Computed properties of Al4As3P (P63mc)

This crystal was built from GaAs (F-43m) by relaxing it anew from the wurtzite structure, then replacing Ga by Al, then replacing 25% of the As by P in an ordered pattern.

PBEsol: plane-wave DFT (VASP), gave the structure
PET-OMat-S: machine-learned potential, relaxed for itself

Computing times, on virtual CPUs of a shared server
Method | k-points | One run
PBEsol (VASP) | 4×4×4 | 94 s on 1 CPU
PET-OMat-S | n/a | under 1 s on 1 CPU
One run is the wall time to compute the 16-atom cell from scratch, at fixed geometry with those k-points, plus any analysis of its bands, orbitals and charges, which differs between methods.

The formation energy's elemental references include orthorhombic P.

The crystal is hexagonal (P63mc). Its primitive cell in POSCAR format:
Al4As3P
1.0
0 0 6.5228
7.9419 0 0
-3.971 6.8779 0
Al As P
8 6 2
Direct
0.9965 0.1702 0.3298
0.9965 0.1702 0.8404
0.9965 0.6596 0.3298
0.0093 0.6667 0.8333
0.5093 0.3333 0.1667
0.4965 0.3404 0.6702
0.4965 0.8298 0.1596
0.4965 0.8298 0.6702
0.3742 0.1675 0.3325
0.3742 0.1675 0.835
0.3742 0.665 0.3325
0.8742 0.335 0.6675
0.8742 0.8325 0.165
0.8742 0.8325 0.6675
0.3747 0.6667 0.8333
0.8747 0.3333 0.1667

Al has 3 As at 2.45 to 2.46 and 1 P at 2.38 Å.

At 0 K, PET-OMat-S finds no imaginary vibration in a supercell of 32 atoms.

Property | Method and value
Band gap (eV) | PBEsol gives 1.61
Formation energy (eV/atom) | PBEsol gives −0.463, PET-OMat-S gives −0.513
Volume per atom (Å³) | PBEsol gives 22.27, PET-OMat-S gives 22.82
Bulk modulus (GPa) | PET-OMat-S gives 69
Harmonic-mean hole mass (m_e) | PBEsol gives 0.32

In PBEsol the gap is direct in this ordered cell; the valence edge is mainly As p; the conduction edge is mainly Al s and Al p.